Relaxed structures from a DFT study of interstitial Zn in TiO2 (P42/mnm)

They can include metastable forms and reference structures, such as a clean host or a free molecule. Learned potentials proposed many of the starting structures, and made any amorphous part.

A periodic cell (O52Ti26Zn, charge +2), relaxed in r2SCAN:
79
Lattice="9.1927 0 -2.9531 0 4.5963 -8.8593 4.5963 9.1927 0" pbc="T T T"
Ti 6.904 6.992 -10.371
O 10.159 12.897 -10.393
O 8.25 5.494 -10.281
O 10.127 8.344 -10.326
O 8.282 10.047 -10.349
Ti 11.51 11.414 -10.304
Ti 4.952 4.55 -8.851
Zn 2.308 4.599 -8.884
Ti 9.311 4.576 -8.908
O 6.042 6.026 -8.857
O 10.616 6.009 -8.882
O 1.264 6.166 -8.865
O 3.232 7.793 -8.863
O 7.823 7.816 -8.866
Ti 4.605 9.203 -8.864
O 5.986 10.598 -8.858
O 7.954 12.224 -8.858
O 12.42 12.372 -8.875
Ti 9.219 9.182 -8.816
O 10.582 10.611 -8.843
O 0.944 3.761 -7.462
O 3.683 5.438 -7.458
O 8.307 5.509 -7.411
Ti 6.953 6.938 -7.366
Ti 2.284 7.036 -7.352
O 5.528 8.31 -7.387
O 10.122 8.299 -7.387
O 8.291 10.041 -7.355
O 3.705 10.076 -7.378
O 12.925 10.081 -7.378
Ti 6.947 11.355 -7.357
Ti 11.622 11.451 -7.38
O 5.575 3.715 -7.318
Ti 4.542 4.632 -5.956
Ti 9.113 4.62 -5.973
O 3.2 3.192 -5.922
O 7.816 3.198 -5.896
O 5.99 6.025 -5.916
O 10.58 6.009 -5.92
O 3.235 7.798 -5.899
O 7.831 7.786 -5.895
Ti 4.636 9.158 -5.9
O 5.993 10.595 -5.895
O 10.594 10.594 -5.92
Ti 9.282 9.183 -5.841
O 10.118 3.758 -4.46
Ti 6.9 6.899 -4.463
Ti 11.45 6.873 -4.452
O 12.835 10.077 -4.496
Ti 2.309 2.3 -4.431
Ti 6.787 2.345 -4.431
O 0.912 3.704 -4.429
O 5.486 3.713 -4.439
O 3.694 5.501 -4.437
O 8.287 5.497 -4.43
Ti 2.315 6.895 -4.396
O 5.523 8.299 -4.424
O 10.098 8.287 -4.402
O 8.301 10.092 -4.436
Ti 8.861 0.058 -2.96
O 3.221 3.205 -2.971
O 7.827 3.184 -2.975
Ti 4.577 4.634 -2.967
Ti 9.196 4.625 -2.989
O 5.983 5.998 -2.965
O 12.369 7.771 -2.958
O 1.421 1.411 -2.937
O 5.986 1.423 -2.943
O 10.585 5.98 -2.948
O 3.224 7.772 -2.943
O 7.795 7.786 -2.933
Ti 4.68 9.17 -2.911
Ti 9.105 9.221 -2.902
Ti 2.261 2.457 -1.502
O 5.512 3.72 -1.485
O 3.688 5.486 -1.476
Ti 6.931 6.761 -1.514
O 3.682 0.844 -1.401
O 5.538 8.356 -1.406

A periodic cell (O52Ti26Zn, charge +2), relaxed in r2SCAN:
79
Lattice="9.1927 0 -2.9531 0 4.5963 -8.8593 4.5963 9.1927 0" pbc="T T T"
O 8.309 5.57 -10.4
Ti 6.838 6.966 -10.344
O 10.094 8.307 -10.344
O 8.303 10.107 -10.323
Ti 11.404 11.515 -10.321
O 10.075 12.894 -10.322
Ti 4.52 4.684 -8.857
Ti 9.161 4.919 -8.898
O 1.435 5.987 -8.856
O 6.019 5.986 -8.862
O 10.593 6.067 -8.854
O 3.182 7.849 -8.862
O 7.816 7.784 -8.854
Ti 9.162 9.162 -8.88
O 10.587 10.588 -8.859
O 7.791 12.428 -8.851
O 7.667 3.329 -8.849
Ti 4.54 9.314 -8.81
O 6.008 10.629 -8.84
Ti 4.621 13.697 -8.828
O 5.434 3.72 -7.365
O 3.699 5.542 -7.377
Ti 6.88 6.863 -7.386
Ti 2.284 6.954 -7.446
O 5.502 8.266 -7.44
O 10.112 8.3 -7.38
O 8.345 10.113 -7.385
O 12.922 10.087 -7.424
Ti 6.985 11.474 -7.387
O 0.853 3.696 -7.299
O 8.309 5.546 -7.334
Ti 11.508 6.901 -7.316
O 3.758 10.136 -7.295
Ti 11.247 11.539 -7.347
O 3.216 3.236 -5.908
O 7.799 3.19 -5.946
Ti 9.231 4.527 -5.921
Ti 4.588 4.689 -5.857
O 5.989 6.036 -5.902
O 10.618 5.988 -5.897
O 3.225 7.759 -5.903
O 7.79 7.828 -5.904
Ti 4.672 8.899 -5.893
Ti 9.227 9.13 -5.92
O 6.144 10.49 -5.902
O 10.588 10.592 -5.87
Zn 4.604 11.503 -5.528
O 0.908 3.714 -4.467
O 8.32 0.922 -4.415
Ti 2.558 2.315 -4.394
Ti 6.971 2.307 -4.423
O 5.503 3.726 -4.434
O 10.082 3.693 -4.426
O 3.705 5.518 -4.399
O 8.313 5.504 -4.445
Ti 6.997 6.905 -4.406
Ti 11.526 6.891 -4.433
O 5.514 8.256 -4.368
O 10.104 8.284 -4.419
O 8.365 10.103 -4.414
O 1.421 1.439 -2.986
O 6.013 1.417 -2.951
O 7.78 3.243 -2.954
Ti 9.175 4.648 -2.952
Ti 4.598 9.286 -2.957
O 3.239 3.225 -2.915
Ti 4.7 4.609 -2.933
O 6.038 6 -2.939
O 10.606 5.996 -2.946
O 3.192 7.827 -2.941
O 7.82 7.806 -2.946
O 12.397 7.797 -2.935
Ti 9.272 9.194 -2.939
O 3.708 0.928 -1.487
Ti 2.267 2.299 -1.476
O 3.725 5.535 -1.473
Ti 6.879 6.937 -1.472
O 5.508 8.312 -1.48
O 5.506 3.728 -1.444

A periodic cell (O52Ti26Zn, charge +2), relaxed in r2SCAN:
79
Lattice="9.1927 0 -2.9531 0 4.5963 -8.8593 4.5963 9.1927 0" pbc="T T T"
Ti 6.909 6.983 -10.366
O 10.14 12.889 -10.39
O 8.259 5.505 -10.318
O 10.095 8.347 -10.332
O 8.278 10.086 -10.343
Ti 11.499 11.414 -10.321
Ti 4.906 4.569 -8.896
Ti 9.205 4.604 -8.879
O 6.052 6.014 -8.863
O 10.62 5.999 -8.915
O 1.309 6.085 -8.86
O 3.2 7.813 -8.874
O 7.809 7.817 -8.865
Ti 4.601 9.17 -8.866
O 5.99 10.573 -8.868
O 10.582 10.6 -8.85
O 7.882 12.297 -8.854
O 12.387 12.385 -8.867
Ti 9.18 9.204 -8.848
Zn 2.304 4.599 -8.243
O 5.542 3.701 -7.356
O 3.747 5.541 -7.404
O 8.311 5.503 -7.394
Ti 11.467 6.85 -7.368
Ti 6.945 6.92 -7.36
O 5.51 8.299 -7.382
O 10.1 8.282 -7.393
O 8.29 10.037 -7.356
O 3.702 10.078 -7.373
O 12.912 10.087 -7.374
Ti 11.57 11.446 -7.381
O 5.452 12.85 -7.404
Ti 2.306 7.134 -7.344
Ti 6.89 11.249 -7.342
O 3.176 3.199 -5.96
O 7.793 3.198 -5.904
Ti 9.161 4.549 -5.934
Ti 4.6 4.612 -5.932
O 6.003 6.004 -5.913
O 10.577 5.99 -5.914
O 3.204 7.824 -5.871
O 7.809 7.791 -5.894
Ti 9.288 9.137 -5.861
Ti 4.622 9.182 -5.884
O 6.001 10.56 -5.86
O 10.586 10.589 -5.919
Ti 11.46 6.868 -4.457
O 12.833 10.084 -4.484
Ti 6.798 2.326 -4.433
Ti 2.359 2.364 -4.425
O 0.906 3.701 -4.439
O 5.478 3.707 -4.435
O 10.092 3.712 -4.442
O 3.689 5.488 -4.441
O 8.286 5.499 -4.438
Ti 6.899 6.885 -4.444
O 5.498 8.276 -4.424
O 10.09 8.283 -4.402
O 8.312 10.104 -4.439
O 1.418 1.395 -2.956
O 7.803 3.195 -2.975
Ti 9.167 4.644 -2.993
O 5.986 6.004 -2.953
O 10.585 5.974 -2.952
O 3.202 7.769 -2.952
O 12.352 7.771 -2.963
Ti 13.495 9.221 -2.992
O 5.987 1.42 -2.944
O 3.209 3.199 -2.947
Ti 4.582 4.653 -2.947
O 7.778 7.802 -2.947
Ti 4.651 9.149 -2.934
Ti 9.104 9.25 -2.927
Ti 2.248 2.312 -1.496
O 5.497 3.709 -1.483
O 3.691 5.495 -1.473
Ti 6.907 6.884 -1.484
O 3.691 0.864 -1.406
O 5.501 8.333 -1.412

A periodic cell (O128Ti64Zn, charge +2), relaxed in r2SCAN:
193
Lattice="-9.1927 -9.1927 0 9.1927 -9.1927 0 0 -9.1927 11.8124" pbc="T T T"
O 1.257 -16.82 0
O -1.375 -15.198 0.002
Ti -0.008 -13.775 0.001
O -3.219 -12.379 -0.001
O 1.393 -12.383 0.001
O -5.851 -10.756 0.001
O -1.412 -10.582 0
O 3.201 -10.592 -0.001
O 7.746 -10.597 0
Ti -4.276 -9.235 0.002
Ti 4.606 -9.202 0.003
Ti 8.878 -9.148 0.001
O -3.146 -7.787 0.001
O 1.398 -7.792 0.001
O 6.011 -7.801 0.001
O -5.979 -5.986 0.001
O -1.391 -5.989 0
O 3.206 -6.001 0
Ti -4.574 -4.58 0.002
Ti 4.606 -4.607 0.002
O -3.203 -3.203 0
O 1.386 -3.206 0.001
O -8.259 -10.036 1.4
O -5.526 -8.347 1.4
O -0.948 -17.495 1.534
Ti -2.317 -16.049 1.482
Ti 2.278 -15.943 1.511
O -3.688 -14.686 1.47
O 0.914 -14.633 1.497
O -5.506 -12.944 1.497
O -0.904 -12.891 1.471
O 3.695 -12.889 1.48
Ti -6.869 -11.632 1.509
Ti -2.255 -11.515 1.489
Ti 2.3 -11.477 1.475
Ti 6.875 -11.529 1.518
O -3.645 -10.081 1.534
O 0.899 -10.089 1.472
O 5.499 -10.097 1.482
O -0.899 -8.287 1.484
O 3.701 -8.295 1.472
Ti -2.262 -6.859 1.514
Ti 2.305 -6.898 1.475
O -3.685 -5.488 1.477
O 0.906 -5.495 1.48
O -0.908 -3.704 1.477
Ti 0.087 -18.418 2.945
O 1.409 -16.975 2.933
O -6.002 -10.601 2.933
O 7.821 -10.61 2.943
Ti -4.672 -9.155 2.944
O -3.222 -7.774 2.943
O -3.207 -16.972 2.959
O -1.397 -15.176 2.952
O 3.214 -15.182 2.966
Ti -4.566 -13.821 3.003
Ti -0.017 -13.754 3.005
Ti 4.603 -13.773 2.952
O -7.806 -12.394 2.965
O -3.195 -12.4 2.952
O 1.387 -12.375 2.957
O 5.993 -12.387 2.968
O -1.385 -10.605 2.96
O 3.199 -10.589 2.954
Ti 0.01 -9.195 2.952
Ti 4.604 -9.184 2.95
O 1.402 -7.796 2.953
O -1.393 -5.997 2.969
O 3.214 -6.009 2.957
Ti 0.004 -4.614 2.953
O 0.916 -19.285 4.433
O -0.883 -17.489 4.413
O 3.684 -17.485 4.433
Ti -2.256 -16.113 4.42
O -3.687 -14.693 4.448
O 0.898 -14.682 4.426
O 5.499 -14.686 4.429
O -5.49 -12.894 4.425
O -0.906 -12.883 4.447
O 3.695 -12.887 4.426
O 8.293 -12.891 4.429
Ti -2.339 -11.47 4.425
Ti 2.29 -11.486 4.418
Ti 6.927 -11.467 4.448
O -3.71 -10.088 4.413
O 0.905 -10.084 4.438
O 5.506 -10.088 4.428
O -0.906 -8.297 4.428
O 3.694 -8.3 4.438
Ti -2.326 -6.92 4.446
Ti 2.318 -6.902 4.42
O 0.905 -5.497 4.425
Ti 2.284 -16.088 4.461
Ti -6.869 -11.488 4.457
O -1.397 -19.774 5.912
Ti -0.011 -18.37 5.912
O -3.196 -16.996 5.901
O 1.393 -16.982 5.905
O -5.997 -15.187 5.91
O -1.395 -15.195 5.911
O 3.196 -15.186 5.903
Ti -4.589 -13.785 5.929
Ti -0.008 -13.794 5.929
Ti 4.607 -13.782 5.885
O -7.79 -12.39 5.903
O -3.199 -12.382 5.911
O 1.403 -12.39 5.91
O 5.994 -12.382 5.902
O -5.986 -10.596 5.906
O -1.398 -10.581 5.902
O 3.207 -10.596 5.908
Ti -4.581 -9.206 5.912
Ti -0.012 -9.179 5.9
Ti 4.61 -9.207 5.901
O -3.196 -7.804 5.911
O 1.392 -7.789 5.907
O -1.394 -6.003 5.902
Ti -0.003 -4.6 5.884
O -0.907 -22.076 7.365
Ti -2.338 -20.656 7.393
Ti 2.281 -20.676 7.394
O -3.71 -19.281 7.399
O 0.904 -19.277 7.375
O -5.509 -17.485 7.38
O -0.907 -17.489 7.384
O 3.695 -17.492 7.375
Ti -6.918 -16.089 7.356
Ti -2.328 -16.11 7.364
Ti 2.308 -16.091 7.395
Ti 6.938 -16.107 7.388
O -8.297 -14.683 7.388
O -3.694 -14.686 7.384
O 0.904 -14.69 7.387
O 5.505 -14.694 7.366
O -5.498 -12.887 7.387
O -0.901 -12.89 7.384
O 3.702 -12.895 7.388
Ti -2.267 -11.464 7.368
Ti 2.317 -11.488 7.353
O -3.688 -10.088 7.385
O 0.915 -10.092 7.38
O -0.884 -8.296 7.399
Ti -0.03 -22.948 8.809
O -5.981 -15.181 8.846
O -1.394 -15.19 8.845
Ti 4.618 -13.823 8.808
O -3.2 -12.387 8.845
O 1.386 -12.396 8.846
O -3.197 -21.594 8.861
O 1.385 -21.568 8.856
O -1.386 -19.798 8.854
O 3.197 -19.781 8.86
Ti -4.678 -18.351 8.868
Ti -0.005 -18.393 8.863
Ti 4.588 -18.381 8.86
O -7.784 -16.974 8.882
O -3.222 -16.967 8.87
O 1.4 -16.988 8.859
O 5.985 -16.972 8.854
O 3.212 -15.201 8.856
O 7.794 -15.176 8.861
Ti -4.596 -13.768 8.859
Ti -0.005 -13.804 8.862
O -1.373 -10.609 8.87
O 3.19 -10.602 8.882
Ti 0.078 -9.225 8.868
O 0.912 -23.823 10.317
O -0.906 -22.083 10.343
O 3.693 -22.082 10.333
Ti -2.276 -20.719 10.332
Ti 2.294 -20.678 10.338
O -3.645 -19.274 10.28
O 0.897 -19.282 10.341
O 5.498 -19.29 10.33
O -0.901 -17.48 10.331
O 3.701 -17.487 10.341
O 8.245 -17.496 10.28
Ti 2.299 -16.098 10.338
Ti 6.855 -16.062 10.325
Ti -2.277 -16.046 10.296
Ti -6.917 -15.934 10.303
O -3.686 -14.681 10.336
O 0.904 -14.687 10.334
O 5.503 -14.686 10.343
O -0.908 -12.895 10.336
O 3.685 -12.944 10.316
Ti 2.321 -11.638 10.301
Ti -2.331 -11.521 10.299
O -5.525 -17.538 10.411
O 0.933 -10.039 10.41
Zn -6.891 -18.383 11.794
Ti -0.008 -18.373 11.81
Ti -0.019 -13.801 11.811

A periodic cell (O128Ti64Zn, charge +2), relaxed in r2SCAN:
193
Lattice="-9.1927 -9.1927 0 9.1927 -9.1927 0 0 -9.1927 11.8124" pbc="T T T"
O -1.407 -15.176 0.006
Ti -4.588 -13.787 0.028
Ti -0.008 -13.774 0.015
O -3.193 -12.391 0.009
O 1.387 -12.388 0.007
O -6.007 -10.585 0.009
O 3.186 -10.587 0.001
O 7.798 -10.588 0.008
Ti -9.19 -9.203 0.018
Ti -4.615 -9.193 0.026
Ti 0.015 -9.205 0.002
O -7.794 -7.801 0.006
O -3.204 -7.788 0.004
O 1.397 -7.796 0.007
O -1.404 -5.989 0.008
O 3.196 -5.996 0.005
O -3.194 -3.197 0.001
O -0.899 -17.48 1.473
Ti -2.306 -16.099 1.492
Ti 2.294 -16.065 1.492
O -3.703 -14.693 1.487
O 0.89 -14.689 1.473
O -5.5 -12.888 1.48
O -0.899 -12.88 1.481
O 3.689 -12.883 1.467
Ti -6.919 -11.517 1.465
Ti -2.287 -11.462 1.461
Ti 6.906 -11.528 1.49
Ti 2.277 -11.447 1.492
O -8.303 -10.097 1.482
O -3.701 -10.089 1.481
O 0.89 -10.078 1.496
O 5.495 -10.094 1.467
O -5.498 -8.283 1.487
O -0.909 -8.283 1.476
O 3.696 -8.291 1.481
Ti -2.312 -6.88 1.453
Ti 2.3 -6.905 1.454
O -3.704 -5.494 1.482
O 0.902 -5.502 1.475
O -0.897 -3.706 1.497
Ti 4.574 -13.775 2.912
O -3.203 -12.393 2.941
O -5.998 -10.582 2.941
Ti 4.606 -9.204 2.912
Ti -0.009 -18.373 2.962
O -3.193 -16.995 2.955
O 1.393 -16.981 2.954
O -1.403 -15.187 2.954
O 3.184 -15.174 2.955
Ti -4.603 -13.791 2.964
Ti -0.009 -13.794 2.962
O -7.776 -12.407 2.969
O 1.407 -12.402 2.951
O 5.981 -12.386 2.958
O -1.423 -10.569 2.969
O 3.204 -10.591 2.958
O 7.776 -10.574 2.951
Ti -4.605 -9.183 2.96
Ti -0.055 -9.111 2.966
O -3.198 -7.803 2.955
O 1.395 -7.782 2.968
O -1.403 -6.002 2.967
O 3.189 -5.981 2.955
Ti 0.034 -4.681 2.961
O 0.902 -19.28 4.427
O -0.902 -17.484 4.439
O 3.691 -17.482 4.431
Ti -2.302 -16.086 4.438
Ti 2.284 -16.087 4.437
O -3.701 -14.686 4.431
O 0.892 -14.685 4.438
O 5.456 -14.697 4.416
O -5.494 -12.875 4.435
O -0.911 -12.888 4.427
O 3.695 -12.884 4.435
O 8.296 -12.835 4.372
Ti -2.343 -11.519 4.391
Ti 2.311 -11.528 4.423
Ti -6.871 -11.448 4.388
Ti 6.862 -11.45 4.421
O -3.708 -10.1 4.435
O 0.889 -10.14 4.374
O 5.489 -10.092 4.436
O 3.728 -8.281 4.416
Ti -2.387 -6.875 4.412
Ti 2.377 -6.92 4.407
O -0.852 -8.266 4.512
O 0.842 -5.517 4.515
Ti -0.042 -22.674 5.883
O 1.397 -21.528 5.904
O -1.395 -19.794 5.908
O 3.201 -19.776 5.914
Ti 0 -18.39 5.915
O -3.196 -16.99 5.909
O 1.396 -16.986 5.911
O 5.978 -16.993 5.902
O -5.985 -15.176 5.902
O -1.405 -15.183 5.911
O 3.188 -15.179 5.908
O 7.646 -15.058 5.908
Ti -4.583 -13.752 5.909
Ti -0.013 -13.778 5.91
Ti 4.577 -13.778 5.892
O -3.208 -12.392 5.915
O 1.387 -12.375 5.907
O 5.999 -12.406 5.906
O -1.404 -10.642 5.904
O 3.185 -10.57 5.907
Ti 0.038 -9.498 5.894
Ti -4.623 -9.222 5.91
Ti 4.605 -9.203 5.899
O 1.54 -7.92 5.907
Zn -0.004 -6.893 6.216
O -8.309 -14.692 7.337
O -0.887 -8.29 7.335
O -0.897 -22.039 7.427
Ti -2.332 -20.67 7.391
Ti 2.315 -20.666 7.423
O -3.699 -19.292 7.378
O 0.899 -19.284 7.392
O -5.437 -17.474 7.405
O -0.903 -17.487 7.382
O 3.694 -17.478 7.39
Ti -6.686 -16.085 7.424
Ti -2.296 -16.08 7.385
Ti 2.287 -16.083 7.385
Ti 6.68 -16.076 7.427
O -3.702 -14.691 7.39
O 0.894 -14.682 7.382
O 5.428 -14.696 7.404
O -5.499 -12.883 7.389
O -0.906 -12.884 7.393
O 3.692 -12.878 7.377
Ti -2.319 -11.503 7.423
Ti 2.334 -11.506 7.394
O -3.702 -10.093 7.389
O 0.89 -10.135 7.43
O -7.786 -16.97 8.827
O 7.779 -15.2 8.825
Ti 0.016 -23.044 8.862
O -3.214 -21.581 8.861
O 1.405 -21.598 8.857
O -1.414 -19.774 8.867
O 3.189 -19.781 8.872
Ti -4.548 -18.415 8.911
Ti -0.013 -18.382 8.862
Ti 4.562 -18.396 8.864
O -3.186 -16.998 8.868
O 1.392 -16.983 8.862
O 5.969 -16.994 8.892
O -5.976 -15.176 8.892
O -1.399 -15.186 8.862
O 3.178 -15.171 8.868
Ti -4.565 -13.774 8.866
Ti 0.01 -13.787 8.861
Ti 4.546 -13.754 8.914
O -3.197 -12.387 8.873
O 1.408 -12.396 8.868
O -1.414 -10.571 8.858
O 3.208 -10.589 8.861
Ti -0.018 -9.122 8.864
O 0.893 -23.895 10.339
O -0.903 -22.095 10.326
O 3.696 -22.075 10.338
Ti -2.277 -20.716 10.33
O 0.894 -19.288 10.338
O 5.489 -19.287 10.338
O -5.497 -17.493 10.333
O -0.897 -17.482 10.346
O 3.685 -17.486 10.338
O 8.293 -17.467 10.34
Ti -2.289 -16.094 10.33
Ti 2.286 -16.077 10.33
O -3.692 -14.683 10.338
O 0.889 -14.688 10.347
O 5.489 -14.676 10.333
O -0.901 -12.88 10.338
Ti 2.272 -11.453 10.332
O 0.896 -10.075 10.327
Ti 2.273 -20.707 10.36
O -3.693 -19.292 10.36
Ti -6.913 -16.12 10.365
Ti 6.909 -16.053 10.366
O 3.686 -12.878 10.359
Ti -2.279 -11.462 10.359
Ti 4.586 -22.973 11.796
O -1.393 -19.785 11.81
Ti 4.599 -18.389 11.795
O 5.992 -16.98 11.808
O -6 -15.189 11.809
Ti -0.023 -13.773 11.81
O 1.385 -12.384 11.81

A periodic cell (O52Ti26Zn, charge +2), relaxed in r2SCAN:
79
Lattice="9.1927 0 -2.9531 0 4.5963 -8.8593 4.5963 9.1927 0" pbc="T T T"
O 10.05 8.352 -10.369
Ti 11.691 11.49 -10.392
O 8.318 5.56 -10.347
Ti 6.917 6.919 -10.345
O 10.04 12.76 -10.314
O 8.398 10.343 -10.231
Zn 4.309 5.868 -8.858
O 1.375 6.019 -8.865
O 6.152 6.032 -8.861
O 3.234 7.708 -8.858
O 7.792 7.877 -8.856
Ti 4.534 9.161 -8.93
O 5.962 10.543 -8.873
O 10.653 10.594 -8.864
Ti 9.268 11.921 -8.857
O 12.393 12.435 -8.856
O 7.556 12.505 -8.867
Ti 9.191 4.632 -8.836
O 10.511 6.079 -8.824
Ti 9.216 9.043 -8.795
O 8.413 10.331 -7.523
O 5.451 3.568 -7.403
O 0.832 3.706 -7.372
O 8.315 5.54 -7.354
Ti 6.925 6.885 -7.356
O 5.462 8.247 -7.399
O 3.726 10.093 -7.393
O 12.905 10.105 -7.406
Ti 6.708 11.475 -7.368
Ti 2.15 6.932 -7.346
O 10.069 8.319 -7.328
Ti 11.699 11.509 -7.303
O 3.553 5.573 -7.17
Ti 4.578 4.622 -5.986
O 3.142 3.205 -5.927
O 7.804 3.258 -5.861
Ti 9.233 4.643 -5.905
O 6.013 5.969 -5.931
O 10.604 6.015 -5.909
O 3.124 7.87 -5.899
O 7.76 7.897 -5.912
Ti 4.632 9.087 -5.936
O 5.987 10.556 -5.904
O 10.645 10.612 -5.89
Ti 9.249 9.287 -5.847
Ti 2.348 2.336 -4.47
Ti 6.925 6.969 -4.463
O 8.289 0.952 -4.427
Ti 6.832 2.358 -4.371
O 0.871 3.728 -4.438
O 5.438 3.679 -4.428
O 10.061 3.78 -4.38
O 3.691 5.525 -4.449
O 8.307 5.582 -4.438
Ti 2.371 6.905 -4.419
Ti 11.419 6.924 -4.443
O 5.454 8.275 -4.423
O 10.068 8.324 -4.449
O 8.298 10.14 -4.418
Ti 9.147 0.085 -2.96
O 1.311 1.455 -2.991
O 3.104 3.276 -2.975
Ti 4.543 4.583 -2.987
O 5.984 5.972 -2.983
O 10.626 6.023 -2.954
O 3.176 7.83 -2.954
O 7.738 7.816 -2.962
O 12.385 7.843 -2.981
O 6.023 1.388 -2.924
O 7.765 3.315 -2.944
Ti 9.116 4.762 -2.92
Ti 4.553 9.22 -2.948
Ti 9.126 9.203 -2.866
O 3.56 0.994 -1.691
Ti 2.107 2.348 -1.557
O 5.447 3.671 -1.495
O 3.682 5.51 -1.477
Ti 6.692 6.887 -1.527
O 5.434 8.311 -1.498

A periodic cell (O52Ti26Zn, charge +2), relaxed in HSE06:
79
Lattice="9.1927 0 -2.9531 0 4.5963 -8.8593 4.5963 9.1927 0" pbc="T T T"
Ti 6.91 6.997 -10.387
O 8.287 10.046 -10.353
O 10.151 12.901 -10.372
O 8.258 5.492 -10.302
O 10.121 8.346 -10.322
Ti 11.504 11.399 -10.285
Zn 2.313 4.602 -8.872
Ti 4.982 4.589 -8.851
Ti 9.342 4.607 -8.936
O 6.059 6.037 -8.853
O 10.627 6.021 -8.89
O 1.308 6.181 -8.865
O 3.219 7.808 -8.864
O 7.823 7.816 -8.862
Ti 4.607 9.2 -8.864
O 5.996 10.585 -8.858
O 7.907 12.212 -8.857
O 12.402 12.364 -8.875
Ti 9.245 9.145 -8.805
O 10.597 10.602 -8.846
O 0.924 3.773 -7.462
O 3.7 5.426 -7.457
O 8.316 5.512 -7.4
Ti 6.967 6.956 -7.356
Ti 2.269 7.062 -7.361
O 5.519 8.319 -7.381
O 10.116 8.301 -7.378
O 8.302 10.033 -7.361
O 3.709 10.075 -7.38
O 12.924 10.085 -7.376
Ti 6.981 11.311 -7.369
Ti 11.646 11.455 -7.385
O 5.568 3.723 -7.338
Ti 4.528 4.611 -5.974
Ti 9.104 4.61 -6
O 3.194 3.177 -5.927
O 7.812 3.197 -5.906
O 6.001 6.034 -5.916
O 10.602 6.011 -5.929
O 3.228 7.801 -5.902
O 7.807 7.787 -5.886
Ti 4.636 9.166 -5.898
O 6.009 10.592 -5.89
O 10.597 10.599 -5.909
Ti 9.3 9.192 -5.816
O 10.107 3.765 -4.455
Ti 11.437 6.847 -4.46
Ti 6.862 6.899 -4.473
O 12.841 10.073 -4.476
Ti 2.307 2.303 -4.433
Ti 6.763 2.34 -4.425
O 0.902 3.713 -4.45
O 5.484 3.712 -4.439
O 3.71 5.49 -4.448
O 8.292 5.497 -4.438
Ti 2.355 6.9 -4.388
O 5.507 8.307 -4.414
O 10.093 8.285 -4.417
O 8.314 10.084 -4.413
O 3.206 3.205 -2.973
O 7.811 3.194 -2.969
Ti 4.581 4.627 -2.966
Ti 9.169 4.657 -3.008
O 5.988 5.995 -2.961
O 10.585 5.981 -2.954
O 12.351 7.759 -2.962
Ti 13.43 9.207 -2.963
O 1.425 1.427 -2.935
O 6.006 1.433 -2.941
O 3.214 7.762 -2.946
O 7.783 7.776 -2.925
Ti 4.691 9.192 -2.888
Ti 9.068 9.192 -2.878
Ti 2.234 2.495 -1.495
O 5.507 3.722 -1.483
O 3.697 5.476 -1.48
Ti 6.946 6.732 -1.504
O 3.697 0.831 -1.401
O 5.517 8.369 -1.405

A periodic cell (O52Ti26Zn, charge +1, net moment 1 μB), relaxed in HSE06:
79
Lattice="9.1927 0 -2.9531 0 4.5963 -8.8593 4.5963 9.1927 0" pbc="T T T"
Ti 6.922 7.01 -10.351
O 8.302 10.048 -10.352
O 10.162 12.912 -10.372
O 8.256 5.488 -10.304
O 10.123 8.344 -10.329
Ti 11.509 11.402 -10.28
Zn 2.313 4.603 -8.893
Ti 4.976 4.587 -8.853
Ti 9.335 4.601 -8.922
O 6.062 6.034 -8.872
O 10.622 6.019 -8.882
O 1.294 6.174 -8.866
O 3.217 7.798 -8.858
O 7.826 7.818 -8.881
Ti 4.622 9.216 -8.856
O 10.6 10.604 -8.851
O 12.41 12.359 -8.876
Ti 9.217 9.146 -8.828
O 5.992 10.582 -8.848
O 7.913 12.217 -8.842
O 0.925 3.771 -7.461
O 3.681 5.426 -7.459
O 8.322 5.494 -7.406
Ti 2.286 7.05 -7.364
O 5.508 8.316 -7.379
O 10.136 8.314 -7.392
O 8.318 10.049 -7.368
O 3.706 10.073 -7.379
O 12.92 10.079 -7.37
Ti 6.981 11.325 -7.389
Ti 11.61 11.452 -7.379
O 5.557 3.704 -7.345
Ti 6.938 6.925 -7.293
Ti 9.108 4.603 -5.988
Ti 4.557 4.65 -5.961
O 5.961 5.991 -5.996
O 7.86 7.822 -5.964
O 3.188 3.168 -5.919
O 7.81 3.194 -5.907
O 10.595 6.011 -5.931
O 3.228 7.79 -5.904
Ti 4.65 9.17 -5.892
O 6.004 10.587 -5.894
O 10.604 10.61 -5.911
Ti 9.273 9.148 -5.838
Ti 2.329 2.31 -4.462
O 10.113 3.762 -4.457
Ti 11.434 6.837 -4.453
O 12.841 10.074 -4.477
Ti 6.765 2.331 -4.425
O 0.905 3.708 -4.447
O 5.482 3.721 -4.441
O 3.707 5.491 -4.446
O 8.302 5.486 -4.444
Ti 2.346 6.917 -4.384
Ti 6.898 6.902 -4.444
O 5.497 8.314 -4.418
O 10.091 8.287 -4.41
O 8.309 10.077 -4.421
O 3.204 3.192 -2.975
O 7.815 3.195 -2.97
Ti 4.585 4.631 -2.959
Ti 9.166 4.639 -2.997
O 10.586 5.985 -2.952
O 12.352 7.755 -2.965
Ti 13.44 9.213 -2.961
O 1.42 1.42 -2.929
O 5.999 1.437 -2.947
O 5.953 5.97 -2.9
O 3.212 7.759 -2.938
O 7.814 7.809 -2.859
Ti 4.694 9.209 -2.906
Ti 9.105 9.224 -2.891
Ti 6.939 6.77 -1.556
Ti 2.249 2.484 -1.499
O 5.492 3.706 -1.478
O 3.68 5.463 -1.472
O 3.705 0.85 -1.397
O 5.522 8.364 -1.404
